Relaxed structures: MnCr6Ga6

In MnCr6Ga6, every Ga atom was replaced by Al or Sn. Each began in the structure of MnCr6Ga6, and the atoms and the lattice relaxed within its symmetry.

MnCr6Al6 (Immm), spin-polarized, relaxed in PBEsol (VASP):
{"group": "Immm", "cell": {"a": 4.906, "b": 8.466, "c": 8.592}, "sites": [["Al", "4g", 0, 0.3377, 0], ["Al", "4h", 0, 0.3271, 0.5], ["Al", "4i", 0, 0, 0.3204], ["Cr", "4j", 0, 0.5, 0.2553], ["Cr", "8k", 0.25, 0.25, 0.25], ["Mn", "2a", 0, 0, 0]]}

MnCr6Al6 (Immm), held on the lattice of MnCr6Ga6, spin-polarized, relaxed in r2SCAN (VASP):
{"group": "Immm", "cell": {"a": 4.945, "b": 8.557, "c": 8.572}, "sites": [["Al", "4g", 0, 0.3179, 0], ["Al", "4i", 0, 0, 0.34], ["Al", "4j", 0, 0.5, 0.3242], ["Cr", "4h", 0, 0.2557, 0.5], ["Cr", "8k", 0.25, 0.25, 0.25], ["Mn", "2a", 0, 0, 0]]}

MnCr6Al6 (Immm), held on the lattice of MnCr6Ga6, spin-polarized, relaxed in PBEsol (VASP):
{"group": "Immm", "cell": {"a": 4.913, "b": 8.489, "c": 8.518}, "sites": [["Al", "4g", 0, 0.3198, 0], ["Al", "4i", 0, 0, 0.3385], ["Al", "4j", 0, 0.5, 0.3269], ["Cr", "4h", 0, 0.2557, 0.5], ["Cr", "8k", 0.25, 0.25, 0.25], ["Mn", "2a", 0, 0, 0]]}
